Magnetic moments of CsCdMnF6 (Imma)

The starting structure is that of CsZnNiF6 (Imma), with Ni replaced by Mn, and Zn replaced by Cd.

VASP relaxed the atoms and the lattice in PBE+U, with PBE PAW potentials (F, Mn_pv, Cd, Cs_sv), a 520 eV cutoff, Gaussian smearing of 0.05 eV, U = 3.9 eV on Mn d and 4×4×4 k-points along the computed cell's own vectors. r2SCAN was run once at that geometry, with no U, from the same starting spins. The spins are collinear and spin–orbit coupling is left out, so no moment has an orbital part. An atom's moment is the part within a sphere round it, so the atoms' moments needn't add up to the cell's. In a test, such moments on V to Ni lay typically 0.2 to 0.4 μB from measured ordered moments. In a test, a search of spin orders like the one below ended with antiparallel spins for three in four known antiferromagnets, and with parallel ones for seven in eight ferromagnets.

Computing times, on virtual CPUs of a shared server
Method | k-points | Work | Runs | Total CPU time
PBE+U (VASP) | 4×4×4 | 1 cell of 18 atoms, relaxed | 7 | 4 h
r2SCAN (VASP) | 4×4×4 | 1 cell of 18 atoms, fixed geometry | 1 | 92 min
A total includes any relaxation, mostly from another method's geometry, and further runs for band edges, spin states, other properties or references, whose cells and meshes can differ.

A machine-learned potential finds that the relaxed structure, once disturbed, distorts and gains about 10 meV per atom or more. The PBE+U formation energy is against the pure elements, each relaxed by the same method but with no U on Mn. It includes the fitted corrections of Wang et al. (2021) that the Materials Project uses: −0.462 eV for each F and −1.668 eV for each Mn. In a test on known compounds, such values lay typically 0.05 eV per atom from measured enthalpies, and over 0.18 in one case of ten. It doesn't show whether the crystal is stable against other compounds.

The crystal is orthorhombic (Imma). Its 18-atom cell in POSCAR format:
CsCdMnF6
1.0
-3.8645 4.0519 5.2665
3.8645 -4.0519 5.2665
3.8645 4.0519 -5.2665
F Mn Cd Cs
12 2 2 2
Direct
0.7914 0.0414 0.75
0.3997 0.6497 0.75
0.8466 0.6993 0.7972
0.4021 0.0494 0.7028
0.8466 0.0494 0.1473
0.4021 0.6993 0.3527
0.2086 0.9586 0.25
0.6003 0.3503 0.25
0.1534 0.3007 0.2028
0.5979 0.9506 0.2972
0.1534 0.9506 0.8527
0.5979 0.3007 0.6473
0.5 0 0.5
0 0 0
0.5 0 0
0.5 0.5 0.5
0.8929 0.6429 0.25
0.1071 0.3571 0.75

Spin moments in μB, in the same order of atoms:
PBE+U: 0.00 0.00 0.01 −0.01 0.01 −0.01 0.00 0.00 0.01 −0.01 0.01 −0.01 3.81 −3.81 0.00 0.00 0.00 0.00
r2SCAN: 0.00 0.00 0.00 0.00 0.00 0.00 0.00 0.00 0.00 0.00 0.00 0.00 3.72 −3.72 0.00 0.00 0.00 0.00

Net spin moment of the 18-atom cell: PBE+U gives 0.00 μB, r2SCAN gives 0.00 μB
Formation energy: PBE+U gives −2.798 eV/atom
Volume: PBE+U gives 18.33 Å³ per atom

In PBE+U the state given has antiparallel spins that cancel, and a gap at the computed k-points. Its spins started with sizes of 5 μB on Mn. The crystal was first relaxed from a start with parallel spins, and one other pattern of signs was then tried at that geometry. That lay 28 meV per atom of Mn below the first state, so it was relaxed in its turn and is the one given. The first had parallel spins, with a net moment of 8.00 μB for this cell. An order that wasn't tried may lie lower. The relaxation kept the symmetry of the atoms and their starting spins. Any distortions of under 0.02 Å were then averaged out.